Relaxed structures: VAu

The crystal structure of VAu was changed from P21/m to CuPt type or CsCl type. The composition was held, and the atoms and the lattice relaxed within each structure's symmetry.

VAu (P21/m), relaxed in LDA (GPAW):
{"group": "P2_1/m", "cell": {"a": 2.731, "b": 2.739, "c": 7.989, "beta": 92.79}, "sites": [["Au", "2e", 0.2713, 0.25, 0.644], ["V", "2e", 0.1881, 0.25, 0.111]]}

VAu (P21/m), relaxed in TM (VASP):
{"group": "P2_1/m", "cell": {"a": 2.734, "b": 2.753, "c": 8.129, "beta": 92.86}, "sites": [["Au", "2e", 0.2663, 0.25, 0.6409], ["V", "2e", 0.1992, 0.25, 0.1147]]}

VAu (R-3m), unstable to distortion according to a learned potential, relaxed in r2SCAN (VASP):
{"group": "R-3m", "cell": {"a": 2.784, "c": 13.789}, "sites": [["Au", "3b", 0, 0, 0.5], ["V", "3a", 0, 0, 0]]}

VAu (R-3m), unstable to distortion according to a learned potential, relaxed in PBEsol (VASP):
{"group": "R-3m", "cell": {"a": 2.761, "c": 13.686}, "sites": [["Au", "3b", 0, 0, 0.5], ["V", "3a", 0, 0, 0]]}

VAu (Pm-3m), spin-polarized, unstable to distortion according to a learned potential, relaxed in PBEsol (VASP):
{"group": "Pm-3m", "cell": {"a": 3.16}, "sites": [["Au", "1b", 0.5, 0.5, 0.5], ["V", "1a", 0, 0, 0]]}

VAu (Pm-3m), spin-polarized, unstable to distortion according to a learned potential, relaxed in LDA (GPAW):
{"group": "Pm-3m", "cell": {"a": 3.131}, "sites": [["Au", "1b", 0.5, 0.5, 0.5], ["V", "1a", 0, 0, 0]]}

VAu (Pm-3m), spin-polarized, unstable to distortion according to a learned potential, relaxed in TM (VASP):
{"group": "Pm-3m", "cell": {"a": 3.171}, "sites": [["Au", "1b", 0.5, 0.5, 0.5], ["V", "1a", 0, 0, 0]]}
